Relaxed structures: Ba2YFe3O8

The amount of F in Ba2YFe3O8 was varied, by putting it in place of one O atom (site 3 of 3) in cells of 28 and 14 atoms. In each cell the atoms and the lattice relaxed.

Ba2YFe3O8 (P4/mmm), spin-polarized, not the ground state, relaxed in HISS:
{"group": "P4/mmm", "cell": {"a": 3.906, "c": 11.89}, "sites": [["Ba", "2g", 0, 0, 0.3379], ["Fe", "1d", 0.5, 0.5, 0.5], ["Fe", "2h", 0.5, 0.5, 0.1612], ["O", "2e", 0, 0.5, 0.5], ["O", "2h", 0.5, 0.5, 0.3145], ["O", "4i", 0, 0.5, 0.1165], ["Y", "1a", 0, 0, 0]]}

Ba2YFe3O8 (P4/mmm), spin-polarized, not the ground state, relaxed in HSE06:
{"group": "P4/mmm", "cell": {"a": 3.919, "c": 11.931}, "sites": [["Ba", "2g", 0, 0, 0.3379], ["Fe", "1d", 0.5, 0.5, 0.5], ["Fe", "2h", 0.5, 0.5, 0.1608], ["O", "2e", 0, 0.5, 0.5], ["O", "2h", 0.5, 0.5, 0.3144], ["O", "4i", 0, 0.5, 0.1162], ["Y", "1a", 0, 0, 0]]}

F substituting for O (site 3 of 3) in Ba2YFe3O8 (P4/mmm), 6.25% F, spin-polarized, not the ground state, relaxed in r2SCAN:
28
Lattice="-3.9453 3.8872 0 -3.9453 -3.8872 0 3.9453 0 12.0984" pbc="T T T"
O -5.918 0 1.347
O -1.973 0 1.347
O -3.945 1.944 1.366
F -3.945 -1.944 1.453
Fe -1.849 -1.944 1.938
Fe -2.096 1.944 1.938
O -1.972 -1.944 3.767
O -1.973 1.944 3.767
Ba -3.945 -0.011 4.121
Ba 0 0.011 4.121
Fe -1.966 -1.944 6.077
O 0 -1.944 6.057
O -1.973 0 6.058
O 1.973 0 6.058
Fe -1.98 1.944 6.077
O 0 1.944 6.07
Ba -3.945 -0.015 8.033
Ba 0 0.015 8.033
O -1.942 -1.944 8.324
O -2.003 1.944 8.324
Fe -1.946 -1.944 10.168
Fe -1.999 1.944 10.168
O -1.973 0 10.67
O 1.973 0 10.67
O 0 1.944 10.685
O 0 -1.944 10.815
Y 0 0.062 12.012
Y 0 3.825 12.012

F substituting for O (site 3 of 3) in Ba2YFe3O8 (P4/mmm), 6.25% F, spin-polarized, not the ground state, relaxed in PBEsol:
28
Lattice="-3.9238 3.869 0 -3.9238 -3.869 0 3.9238 0 11.2483" pbc="T T T"
F -3.924 -1.934 1.423
O -5.886 0 1.371
O -1.962 0 1.371
O -3.924 1.934 1.365
Fe -1.846 -1.934 1.774
Fe -2.078 1.934 1.774
O -1.964 -1.934 3.651
O -1.96 1.934 3.651
Ba -3.924 -0.005 3.778
Ba 0 0.005 3.778
Fe -1.958 -1.934 5.643
O 0 -1.934 5.623
O -1.962 0 5.63
O 1.962 0 5.63
Fe -1.966 1.934 5.643
O 0 1.934 5.637
Ba -3.924 -0.008 7.51
Ba 0 0.008 7.51
O -1.943 -1.934 7.601
O -1.98 1.934 7.601
Fe -1.942 -1.934 9.507
Fe -1.982 1.934 9.507
O -1.962 0 9.821
O 1.962 0 9.821
O 0 1.934 9.826
O 0 -1.934 9.935
Y 0 0.066 11.172
Y 0 3.803 11.172

F substituting for O (site 3 of 3) in Ba2YFe3O8 (P4/mmm), 6.25% F, spin-polarized, not the ground state, relaxed in HISS:
28
Lattice="-3.9325 3.8893 0 -3.9325 -3.8893 0 3.9325 0 12.1186" pbc="T T T"
O -3.932 1.945 1.308
O -5.899 0 1.404
O -1.966 0 1.404
F -3.932 -1.945 1.472
Fe -1.826 -1.945 1.97
Fe -2.106 1.945 1.97
O -1.966 -1.945 3.885
O -1.967 1.945 3.885
Ba -3.932 -0.019 4.115
Ba 0 0.019 4.115
Fe -1.958 -1.945 5.926
Fe -1.975 1.945 5.926
O -3.932 1.945 6.05
O -3.932 -1.945 6.056
O -1.966 0 6.058
O 1.966 0 6.058
Ba -3.932 -0.013 7.956
Ba 0 0.013 7.956
O -1.93 -1.945 8.38
O -2.002 1.945 8.38
Fe -1.945 -1.945 10.177
Fe -1.987 1.945 10.177
O -1.966 0 10.741
O 1.966 0 10.741
O 0 1.945 10.712
O 0 -1.945 10.855
Y 0 0.055 12.052
Y 0 3.834 12.052

F substituting for O (site 3 of 3) in Ba2YFe3O8 (P4/mmm), 12.5% F, spin-polarized, not the ground state, relaxed in r2SCAN:
14
Lattice="3.9265 0 0 0 3.915 0 0 0 12.2586" pbc="T T T"
O 1.963 0 1.307
F 0 1.958 1.345
Fe 1.963 1.958 2.004
O 1.963 1.958 3.83
Ba 0 0 4.252
O 1.963 0 6.176
O 0 1.958 6.166
Fe 1.963 1.958 6.206
Ba 0 0 8.136
O 1.963 1.958 8.436
Fe 1.963 1.958 10.283
O 1.963 0 10.761
O 0 1.958 10.932
Y 0 0 12.106

F substituting for O (site 3 of 3) in Ba2YFe3O8 (P4/mmm), 12.5% F, spin-polarized, not the ground state, relaxed in PBEsol:
14
Lattice="3.894 0 0 0 3.8356 0 0 0 12.0338" pbc="T T T"
O 1.947 0 1.238
F 0 1.918 1.275
Fe 1.947 1.918 1.932
O 1.947 1.918 3.743
Ba 0 0 4.23
O 1.947 0 6.106
O 0 1.918 6.113
Fe 1.947 1.918 6.198
Ba 0 0 8.076
O 1.947 1.918 8.262
Fe 1.947 1.918 10.152
O 1.947 0 10.456
O 0 1.918 10.622
Y 0 0 11.851

F substituting for O (site 3 of 3) in Ba2YFe3O8 (P4/mmm), 12.5% F, spin-polarized, not the ground state, relaxed in HISS:
14
Lattice="3.9156 0 0 0 3.926 0 0 0 12.1767" pbc="T T T"
O 1.958 0 1.243
F 0 1.963 1.35
Fe 1.958 1.963 2.067
O 1.958 1.963 3.96
Ba 0 0 4.212
Fe 1.958 1.963 6.028
O 1.958 0 6.12
O 0 1.963 6.122
Ba 0 0 8.032
O 1.958 1.963 8.394
Fe 1.958 1.963 10.199
O 1.958 0 10.654
O 0 1.963 10.865
Y 0 0 12.079

F substituting for O (site 3 of 3) in Ba2YFe3O8 (P4/mmm), 12.5% F, spin-polarized, not the ground state, relaxed in HSE06:
14
Lattice="3.9294 0 0 0 3.9364 0 0 0 12.2228" pbc="T T T"
O 1.965 0 1.243
F 0 1.968 1.368
Fe 1.965 1.968 2.075
O 1.965 1.968 3.97
Ba 0 0 4.223
Fe 1.965 1.968 6.039
O 1.965 0 6.137
O 0 1.968 6.14
Ba 0 0 8.058
O 1.965 1.968 8.43
Fe 1.965 1.968 10.245
O 1.965 0 10.695
O 0 1.968 10.921
Y 0 0 12.127
